Relaxed structures: WMoSi4

One point defect at a time was put into WMoSi4: Si vacancy (next to 3 Mo, 5 Si and 2 W); Si-on-Mo antisite; W vacancy. The perfect cell has 48 atoms. Its lattice was held, and the atoms relaxed.

A neutral Si vacancy (next to 3 Mo, 5 Si and 2 W) in WMoSi4 (Cmmm), 48-atom cell, relaxed in LDA:
{"group": "Imm2", "cell": {"a": 8.993, "b": 8.994, "c": 15.55}, "sites": [["Mo", "2a", 0, 0, 0.2552], ["Mo", "2a", 0, 0, 0.7505], ["Mo", "2b", 0, 0.5, 0.2496], ["Mo", "2b", 0, 0.5, 0.7496], ["Mo", "4d", 0, 0.2494, 0.5004], ["Mo", "4d", 0, 0.2559, 0.9983], ["Si", "2a", 0, 0, 0.4174], ["Si", "2a", 0, 0, 0.5834], ["Si", "2a", 0, 0, 0.9261], ["Si", "2b", 0, 0.5, 0.0841], ["Si", "2b", 0, 0.5, 0.4172], ["Si", "2b", 0, 0.5, 0.5842], ["Si", "2b", 0, 0.5, 0.9172], ["Si", "4c", 0.2354, 0, 0.1647], ["Si", "4c", 0.2482, 0, 0.8331], ["Si", "4c", 0.2483, 0.5, 0.832], ["Si", "4c", 0.2487, 0.5, 0.1672], ["Si", "4d", 0, 0.236, 0.1647], ["Si", "4d", 0, 0.2485, 0.8333], ["Si", "4d", 0, 0.2514, 0.6671], ["Si", "4d", 0, 0.2516, 0.3321], ["Si", "8e", 0.2455, 0.2458, 0.0824], ["Si", "8e", 0.25, 0.2501, 0.9175], ["W", "4c", 0.2443, 0.5, 0.4985], ["W", "4c", 0.2493, 0, 0.5004], ["W", "8e", 0.2495, 0.2495, 0.7499]]}

A neutral Si-on-Mo antisite in WMoSi4 (Cmmm), 48-atom cell, relaxed in LDA:
{"group": "Immm", "cell": {"a": 8.993, "b": 8.994, "c": 15.55}, "sites": [["Mo", "2b", 0, 0.5, 0.5], ["Mo", "2c", 0, 0, 0.5], ["Mo", "2d", 0, 0.5, 0], ["Mo", "8l", 0, 0.2506, 0.2494], ["Si", "2a", 0, 0, 0], ["Si", "4i", 0, 0, 0.1671], ["Si", "4i", 0, 0, 0.3318], ["Si", "4j", 0, 0.5, 0.1674], ["Si", "4j", 0, 0.5, 0.3327], ["Si", "8l", 0, 0.2508, 0.4165], ["Si", "8l", 0, 0.2551, 0.0831], ["Si", "8m", 0.2452, 0.5, 0.4172], ["Si", "8m", 0.2493, 0.5, 0.0835], ["Si", "16o", 0.2493, 0.2495, 0.3326], ["W", "8m", 0.2495, 0.5, 0.2507], ["W", "8n", 0.2499, 0.25, 0]]}

A neutral W vacancy in WMoSi4 (Cmmm), 48-atom cell, relaxed in LDA:
{"group": "Immm", "cell": {"a": 8.993, "b": 8.994, "c": 15.55}, "sites": [["Mo", "8m", 0.2495, 0, 0.2493], ["Mo", "8n", 0.2499, 0.2498, 0.5], ["Si", "4i", 0, 0, 0.1674], ["Si", "4i", 0, 0, 0.3315], ["Si", "4j", 0, 0.5, 0.1668], ["Si", "4j", 0, 0.5, 0.3331], ["Si", "8l", 0, 0.2442, 0.0799], ["Si", "8l", 0, 0.2518, 0.417], ["Si", "8m", 0.2438, 0, 0.0799], ["Si", "8m", 0.2482, 0.5, 0.0832], ["Si", "16o", 0.2496, 0.2497, 0.167], ["W", "2b", 0, 0.5, 0.5], ["W", "2c", 0, 0, 0.5], ["W", "2d", 0, 0.5, 0], ["W", "8l", 0, 0.2497, 0.2493]]}
